Crystal record: Nb2PdPt5 (C222)

Nb2PdPt5 was built from NbPd3 (I4/mmm) by replacing 83.3% of the Pd by Pt in an ordered pattern.

How was it computed?
r2SCAN: meta-GGA DFT (our DFT code), gave the structure
HISS: hybrid DFT (our DFT code), relaxed for itself
PBEsol: plane-wave DFT (our DFT code), relaxed for itself

Computing times, on virtual CPUs of a shared AMD EPYC server
Method | k-points | One run
r2SCAN (our DFT code) | 9×9×8 | 3.3 min on 1 CPU
PBEsol (our DFT code) | 9×9×8 | 2.2 min on 1 CPU
HISS (our DFT code) | 7×7×7 | 82 s on 8 CPUs
RPA@r2SCAN (VASP) | n/a | not given
One run is the wall time to compute the 8-atom cell from scratch, at fixed geometry with those k-points, plus any analysis of its bands, orbitals and charges, which differs between methods. The RPA's time for a cell covers about twenty starts of its program, on the primitive cell and several k-meshes, which count as one run.

HISS tends to make a metal's bands too wide and its moments too large, so a GGA is often nearer to measurement. HISS is a doubly range-separated hybrid on PBE, with exact exchange only at middle range. The density of states is a broadened average over interpolated bands, and can be 20% or more from the value at the Fermi level itself.

Where are the atoms?
The crystal is orthorhombic (C222). Its primitive cell in POSCAR format:
Nb2PdPt5
1.0
-1.9672 1.9672 -4.0278
1.9672 -1.9672 -4.0278
-3.9328 -3.9328 0
Nb Pt Pd
2 5 1
Direct
0 0 0.9967
0.5 0.5 0.5033
0.5 0.5 0.0052
0 0 0.4948
0 0.5 0.75
0.5 0 0.25
0.5 0 0.75
0 0.5 0.25

What does the calculation predict?
Property | r2SCAN | HISS | PBEsol
Formation energy (eV/atom) | −0.677 | n/a | −0.652
Volume per atom (Å³) | 15.58 | 15.28 | 15.31
Bulk modulus (GPa) | n/a | n/a | 274
Density of states within 0.4 eV of E_F (states/eV per atom) | 0.50 | 0.32 | 0.55
Shear modulus (GPa) | n/a | n/a | 116
Debye temperature from elasticity (K) | n/a | n/a | 349

It has no band gap in r2SCAN, and the states at the Fermi level are mainly Nb d and Pt d. It has none in HISS either.

What is known of its stability?
At 0 K, r2SCAN finds no imaginary vibration at the zone centre. Its r2SCAN energy of mixing from NbPd3 and NbPt3 in the I4/mmm structure is −10 meV/atom. The RPA's numerical error is about 5 meV per atom in a crystal with a clear gap and 15 in one without, or at times three times that, so it doesn't resolve smaller differences. In RPA@r2SCAN (VASP), at the r2SCAN geometry, this crystal's formation energy from the elements is −0.685 eV/atom, and its energy of mixing from NbPd3 and NbPt3 in the I4/mmm structure is −11.7 meV/atom.